Relaxed structures: PdNiSi

In PdNiSi, a fraction x of the Pd atoms was replaced by Ir. Every composition used one cell of 9 atoms with 3 of these sites, and the atoms and the lattice relaxed.

IrPd2Ni3Si3 (Amm2), relaxed in PBEsol (VASP):
{"group": "Amm2", "cell": {"a": 3.56, "b": 10.094, "c": 6.156}, "sites": [["Ir", "2b", 0.5, 0, 0.6069], ["Ni", "2a", 0, 0, 0.2453], ["Ni", "4d", 0, 0.1286, 0.8782], ["Pd", "4e", 0.5, 0.2069, 0.1946], ["Si", "2b", 0.5, 0, 0.9967], ["Si", "4d", 0, 0.1592, 0.5027]]}

Ir2PdNi3Si3 (Amm2), relaxed in PBEsol (VASP):
{"group": "Amm2", "cell": {"a": 3.627, "b": 10.528, "c": 5.741}, "sites": [["Ir", "4e", 0.5, 0.2028, 0.2028], ["Ni", "2a", 0, 0, 0.2566], ["Ni", "4d", 0, 0.1224, 0.8745], ["Pd", "2b", 0.5, 0, 0.5899], ["Si", "2b", 0.5, 0, 0.007], ["Si", "4d", 0, 0.172, 0.496]]}

IrNiSi (P-62m), relaxed in PBEsol (VASP):
{"group": "P-62m", "cell": {"a": 5.847, "c": 3.67}, "sites": [["Ir", "3g", 0, 0.5897, 0.5], ["Ni", "3f", 0, 0.2493, 0], ["Si", "1b", 0, 0, 0.5], ["Si", "2c", "1/3", "2/3", 0]]}
